Relaxed structures: YScAlN3

One point defect at a time was put into YScAlN3: N vacancy (site 2 of 6); Sc vacancy (site 1 of 2); Y vacancy (site 2 of 2). The perfect cell has 48 atoms. Its lattice was held, and the atoms relaxed.

A neutral N vacancy (site 2 of 6) in YScAlN3 (P3m1), 48-atom cell, spin-polarized, relaxed in r2SCAN:
{"group": "P3m1", "cell": {"a": 6.371, "c": 15.587}, "sites": [["Al", "1b", "1/3", "2/3", 0.671], ["Al", "1c", "2/3", "1/3", 0.8225], ["Al", "3d", 0.1749, 0.3498, 0.8232], ["Al", "3d", 0.3502, 0.1751, 0.67], ["N", "1a", 0, 0, 0.2457], ["N", "1b", "1/3", "2/3", 0.4364], ["N", "1b", "1/3", "2/3", 0.8903], ["N", "1c", "2/3", "1/3", 0.0791], ["N", "1c", "2/3", "1/3", 0.6025], ["N", "3d", 0.0002, 0.5001, 0.2458], ["N", "3d", 0.0003, 0.5001, 0.7464], ["N", "3d", 0.1651, 0.3302, 0.604], ["N", "3d", 0.1667, 0.3334, 0.0788], ["N", "3d", 0.331, 0.1655, 0.8886], ["N", "3d", 0.334, 0.167, 0.4362], ["Sc", "1a", 0, 0, 0.5181], ["Sc", "1b", "1/3", "2/3", 0.164], ["Sc", "3d", 0.0009, 0.5005, 0.5151], ["Sc", "3d", 0.3327, 0.1664, 0.1638], ["Y", "1a", 0, 0, 0.9857], ["Y", "1c", "2/3", "1/3", 0.3391], ["Y", "3d", 0.1664, 0.3329, 0.3394], ["Y", "3d", 0.5005, 0.0009, 0.9887]]}

A neutral N vacancy (site 2 of 6) in YScAlN3 (P3m1), 48-atom cell, spin-polarized, relaxed in PBEsol:
{"group": "P3m1", "cell": {"a": 6.342, "c": 15.498}, "sites": [["Al", "1b", "1/3", "2/3", 0.6708], ["Al", "1c", "2/3", "1/3", 0.8227], ["Al", "3d", 0.1743, 0.3487, 0.8238], ["Al", "3d", 0.3491, 0.1746, 0.6695], ["N", "1a", 0, 0, 0.2457], ["N", "1b", "1/3", "2/3", 0.4362], ["N", "1b", "1/3", "2/3", 0.8913], ["N", "1c", "2/3", "1/3", 0.0796], ["N", "1c", "2/3", "1/3", 0.6013], ["N", "3d", 0.0002, 0.5001, 0.2457], ["N", "3d", 0.0002, 0.5001, 0.7463], ["N", "3d", 0.1649, 0.3298, 0.6033], ["N", "3d", 0.1667, 0.3334, 0.0792], ["N", "3d", 0.3305, 0.1652, 0.889], ["N", "3d", 0.3339, 0.167, 0.4359], ["Sc", "1a", 0, 0, 0.5174], ["Sc", "1b", "1/3", "2/3", 0.1641], ["Sc", "3d", 0.0008, 0.5004, 0.5148], ["Sc", "3d", 0.3329, 0.1664, 0.1639], ["Y", "1a", 0, 0, 0.9865], ["Y", "1c", "2/3", "1/3", 0.339], ["Y", "3d", 0.1665, 0.3329, 0.3392], ["Y", "3d", 0.5005, 0.0009, 0.989]]}

A neutral Sc vacancy (site 1 of 2) in YScAlN3 (P3m1), 48-atom cell, spin-polarized, relaxed in r2SCAN:
{"group": "P3m1", "cell": {"a": 6.371, "c": 15.587}, "sites": [["Al", "1b", "1/3", "2/3", 0.6731], ["Al", "1c", "2/3", "1/3", 0.8153], ["Al", "3d", 0.1659, 0.3318, 0.8195], ["Al", "3d", 0.3096, 0.1548, 0.6652], ["N", "1a", 0, 0, 0.2476], ["N", "1a", 0, 0, 0.7449], ["N", "1b", "1/3", "2/3", 0.4375], ["N", "1b", "1/3", "2/3", 0.8929], ["N", "1c", "2/3", "1/3", 0.0793], ["N", "1c", "2/3", "1/3", 0.6026], ["N", "3d", 0.0032, 0.5016, 0.2451], ["N", "3d", 0.0041, 0.5021, 0.7504], ["N", "3d", 0.1661, 0.3323, 0.0788], ["N", "3d", 0.1731, 0.3461, 0.6086], ["N", "3d", 0.3314, 0.1657, 0.89], ["N", "3d", 0.3547, 0.1774, 0.4318], ["Sc", "1b", "1/3", "2/3", 0.1643], ["Sc", "3d", 0.3318, 0.1659, 0.1633], ["Sc", "3d", 0.5013, 0.0025, 0.5184], ["Y", "1a", 0, 0, 0.9853], ["Y", "1c", "2/3", "1/3", 0.3357], ["Y", "3d", 0.1653, 0.3306, 0.3452], ["Y", "3d", 0.5002, 0.0005, 0.9848]]}

A neutral Sc vacancy (site 1 of 2) in YScAlN3 (P3m1), 48-atom cell, spin-polarized, relaxed in PBEsol (doubtful):
{"group": "P3m1", "cell": {"a": 6.342, "c": 15.498}, "sites": [["Al", "1b", "1/3", "2/3", 0.6728], ["Al", "1c", "2/3", "1/3", 0.8153], ["Al", "3d", 0.166, 0.3319, 0.8198], ["Al", "3d", 0.3123, 0.1562, 0.6651], ["N", "1a", 0, 0, 0.2472], ["N", "1a", 0, 0, 0.7455], ["N", "1b", "1/3", "2/3", 0.4374], ["N", "1b", "1/3", "2/3", 0.893], ["N", "1c", "2/3", "1/3", 0.0795], ["N", "1c", "2/3", "1/3", 0.6017], ["N", "3d", 0.0028, 0.5014, 0.75], ["N", "3d", 0.0032, 0.5016, 0.2448], ["N", "3d", 0.1663, 0.3326, 0.0793], ["N", "3d", 0.173, 0.3461, 0.6071], ["N", "3d", 0.331, 0.1655, 0.8909], ["N", "3d", 0.3538, 0.1769, 0.4312], ["Sc", "1b", "1/3", "2/3", 0.1645], ["Sc", "3d", 0.3319, 0.166, 0.1637], ["Sc", "3d", 0.5009, 0.0018, 0.5184], ["Y", "1a", 0, 0, 0.9858], ["Y", "1c", "2/3", "1/3", 0.3369], ["Y", "3d", 0.1651, 0.3303, 0.3456], ["Y", "3d", 0.5003, 0.0006, 0.985]]}

A neutral Y vacancy (site 2 of 2) in YScAlN3 (P3m1), 48-atom cell, relaxed in r2SCAN:
{"group": "P3m1", "cell": {"a": 6.371, "c": 15.587}, "sites": [["Al", "1a", 0, 0, 0.8204], ["Al", "1c", "2/3", "1/3", 0.6698], ["Al", "3d", 0.1653, 0.3306, 0.6719], ["Al", "3d", 0.5002, 0.0005, 0.8202], ["N", "1a", 0, 0, 0.0795], ["N", "1a", 0, 0, 0.6024], ["N", "1b", "1/3", "2/3", 0.247], ["N", "1b", "1/3", "2/3", 0.7474], ["N", "1c", "2/3", "1/3", 0.4346], ["N", "1c", "2/3", "1/3", 0.8902], ["N", "3d", 0.0015, 0.5007, 0.0769], ["N", "3d", 0.1665, 0.3329, 0.89], ["N", "3d", 0.1733, 0.3466, 0.4425], ["N", "3d", 0.3317, 0.1659, 0.747], ["N", "3d", 0.3474, 0.1737, 0.2405], ["N", "3d", 0.5011, 0.0022, 0.6053], ["Sc", "1b", "1/3", "2/3", 0.5193], ["Sc", "1c", "2/3", "1/3", 0.1615], ["Sc", "3d", 0.1635, 0.3269, 0.1668], ["Sc", "3d", 0.3265, 0.1632, 0.5132], ["Y", "1b", "1/3", "2/3", 0.9869], ["Y", "3d", 0.3328, 0.1664, 0.986], ["Y", "3d", 0.5, 0, 0.3401]]}

A neutral Y vacancy (site 2 of 2) in YScAlN3 (P3m1), 48-atom cell, relaxed in PBEsol:
{"group": "P3m1", "cell": {"a": 6.342, "c": 15.498}, "sites": [["Al", "1a", 0, 0, 0.8209], ["Al", "1c", "2/3", "1/3", 0.6698], ["Al", "3d", 0.1656, 0.3312, 0.6715], ["Al", "3d", 0.5002, 0.0003, 0.8208], ["N", "1a", 0, 0, 0.0801], ["N", "1a", 0, 0, 0.6013], ["N", "1b", "1/3", "2/3", 0.2469], ["N", "1b", "1/3", "2/3", 0.7471], ["N", "1c", "2/3", "1/3", 0.4343], ["N", "1c", "2/3", "1/3", 0.891], ["N", "3d", 0.0017, 0.5008, 0.0774], ["N", "3d", 0.1665, 0.333, 0.8906], ["N", "3d", 0.1733, 0.3465, 0.4419], ["N", "3d", 0.3321, 0.166, 0.7468], ["N", "3d", 0.3474, 0.1737, 0.2405], ["N", "3d", 0.5011, 0.0022, 0.6042], ["Sc", "1b", "1/3", "2/3", 0.5187], ["Sc", "1c", "2/3", "1/3", 0.1619], ["Sc", "3d", 0.1636, 0.3271, 0.1668], ["Sc", "3d", 0.3268, 0.1634, 0.5132], ["Y", "1b", "1/3", "2/3", 0.9874], ["Y", "3d", 0.3329, 0.1664, 0.9865], ["Y", "3d", 0.5, 0.0001, 0.3399]]}
